Relaxed structures: LuTaO4

In LuTaO4, one Lu atom in 4 was replaced by Nb or Cd. All runs used one cell of 24 atoms, in which the atoms and the lattice relaxed.

LuTaO4 (P2/c), relaxed in N12 (VASP):
{"group": "P2/c", "cell": {"a": 5.028, "b": 5.42, "c": 5.208, "beta": 95.77}, "sites": [["Lu", "2e", 0, 0.23, 0.75], ["O", "4g", 0.2475, 0.0857, 0.0965], ["O", "4g", 0.2683, 0.432, 0.5006], ["Ta", "2f", 0.5, 0.3039, 0.25]]}

Nb substituting for Lu in LuTaO4 (P2/c), 1 in 4, spin-polarized, relaxed in r2SCAN (VASP):
24
Lattice="4.6086 0 5.3655 -4.9551 5.7613 -0.1527 -4.9551 -5.7613 -0.1527" pbc="T T T"
O -3.516 -2.344 0.176
O -3.542 3.502 0.192
O -8.75 0.659 0.285
O -3.786 0.714 0.405
Lu -5.042 -1.069 1.08
Ta -2.564 -3.906 1.227
Ta -2.564 1.892 1.227
Lu -0.086 -1.069 1.373
O -6.289 0.659 1.864
O -1.343 0.714 2.049
O -1.613 -2.344 2.278
O -1.586 3.502 2.261
O -3.747 -3.527 2.842
O -3.748 2.362 2.758
O -3.99 -0.685 2.998
O 0.982 -0.642 3.285
Ta -2.791 -1.88 3.828
Lu -5.215 1.1 3.757
Ta -2.684 3.882 3.838
Nb -0.26 0.972 3.91
O -1.502 -0.642 4.535
O 3.47 -0.685 4.822
O -1.728 2.235 4.825
O -1.727 -3.4 4.908

Nb substituting for Lu in LuTaO4 (P2/c), 1 in 4, spin-polarized, relaxed in PBEsol (VASP) (doubtful: it relaxed to a cell whose proportions differ from the given one's by over 8%):
24
Lattice="4.4763 0 5.125 -5.0277 5.3632 0.0386 -5.0277 -5.3632 0.0386" pbc="T T T"
O -3.697 3.011 0.033
O -6.349 -3.001 0.08
O -3.885 0.438 0.47
O -8.857 0.405 0.563
Ta -2.652 -3.723 1.31
Lu -5.181 -1.249 1.313
Lu -0.122 -1.249 1.307
Ta -2.652 1.62 1.31
O -6.502 0.405 2.135
O -1.418 0.438 2.151
O -3.999 -3.046 2.632
O -1.623 -2.343 2.601
O -3.982 2.362 2.579
O -1.606 3.011 2.587
O -4.098 -0.395 3.068
O 0.877 -0.386 3.132
Ta -2.949 -1.63 3.894
Nb -0.413 1.155 3.873
Lu -5.441 1.25 3.911
Ta -2.905 3.733 3.89
O -1.704 -0.386 4.613
O 3.271 -0.395 4.677
O 0.796 -2.343 5.144
O -1.856 2.318 5.152

Nb substituting for Lu in LuTaO4 (P2/c), 1 in 4, spin-polarized, relaxed in N12 (VASP):
24
Lattice="4.5794 0 5.3303 -4.9113 5.7357 -0.1624 -4.9113 -5.7357 -0.1624" pbc="T T T"
O -3.472 -2.338 0.173
O -3.502 3.498 0.198
O -8.671 0.659 0.267
O -3.761 0.74 0.371
Lu -5 -1.061 1.041
Ta -2.539 -3.893 1.211
Ta -2.539 1.888 1.211
Lu -0.078 -1.061 1.381
O -6.229 0.659 1.83
O -1.316 0.74 2.051
O -1.605 -2.338 2.249
O -1.575 3.498 2.224
O -3.703 2.348 2.733
O -3.717 -3.534 2.823
O -3.955 -0.697 2.95
O 0.982 -0.636 3.291
Lu -5.16 1.087 3.714
Ta -2.766 -1.869 3.788
Ta -2.643 3.867 3.802
Nb -0.249 0.964 3.876
O -1.48 -0.636 4.461
O 3.457 -0.697 4.802
O -1.692 2.202 4.767
O -1.707 -3.388 4.857

Cd substituting for Lu in LuTaO4 (P2/c), 1 in 4, spin-polarized, relaxed in r2SCAN (VASP):
24
Lattice="4.5993 0 5.3196 -5.0132 5.7391 -0.093 -5.0132 -5.7391 -0.093" pbc="T T T"
O -3.596 -2.344 0.148
O -3.6 3.428 0.188
O -8.862 0.637 0.385
O -3.815 0.624 0.511
Lu -5.11 -1.131 1.194
Ta -2.61 -3.91 1.26
Lu -0.111 -1.131 1.327
Ta -2.61 1.875 1.26
O -6.385 0.637 1.949
O -1.405 0.624 2.009
O -1.62 3.428 2.332
O -1.624 -2.344 2.372
O -3.811 -3.38 2.757
O -3.803 2.336 2.785
O -4.063 -0.623 3.085
O 1.009 -0.675 3.155
Lu -5.324 1.15 3.827
Ta -2.857 -1.846 3.877
Cd -0.31 1.091 3.92
Ta -2.777 3.893 3.87
O -1.63 -0.675 4.685
O 3.442 -0.623 4.755
O -1.831 -3.403 4.962
O -1.823 2.359 4.99

Cd substituting for Lu in LuTaO4 (P2/c), 1 in 4, spin-polarized, relaxed in PBEsol (VASP):
24
Lattice="4.5895 0 5.2978 -4.9989 5.7297 -0.0957 -4.9989 -5.7297 -0.0957" pbc="T T T"
O -3.587 -2.338 0.153
O -3.59 3.427 0.195
O -8.84 0.636 0.376
O -3.813 0.624 0.508
Lu -5.092 -1.125 1.185
Ta -2.602 -3.898 1.253
Lu -0.111 -1.125 1.321
Ta -2.602 1.871 1.253
O -6.361 0.636 1.937
O -1.391 0.624 1.998
O -1.613 3.427 2.31
O -1.617 -2.338 2.352
O -3.802 -3.375 2.751
O -3.787 2.329 2.782
O 1.004 -0.676 3.14
O -4.056 -0.619 3.068
Lu -5.306 1.147 3.806
Ta -2.85 -1.848 3.857
Cd -0.307 1.081 3.902
Ta -2.763 3.882 3.85
O -1.618 -0.676 4.663
O 3.442 -0.619 4.735
O -1.826 -3.401 4.926
O -1.811 2.354 4.957

Cd substituting for Lu in LuTaO4 (P2/c), 1 in 4, spin-polarized, relaxed in N12 (VASP):
24
Lattice="4.5839 0 5.3 -4.9754 5.741 -0.1108 -4.9754 -5.741 -0.1108" pbc="T T T"
O -3.556 -2.336 0.143
O -3.566 3.444 0.192
O -8.794 0.658 0.356
O -3.789 0.647 0.502
Ta -2.586 -3.909 1.242
Lu -5.058 -1.114 1.157
Ta -2.586 1.869 1.242
Lu -0.113 -1.114 1.327
O -6.328 0.658 1.906
O -1.383 0.647 1.982
O -1.615 -2.336 2.341
O -1.605 3.444 2.292
O -3.759 -3.391 2.737
O -3.746 2.319 2.771
O 1.015 -0.7 3.145
O -4.027 -0.644 3.055
Ta -2.83 -1.848 3.847
Lu -5.269 1.138 3.781
Ta -2.733 3.893 3.826
Cd -0.294 1.089 3.892
O -1.602 -0.7 4.639
O 3.44 -0.644 4.729
O -1.817 -3.422 4.902
O -1.804 2.35 4.936
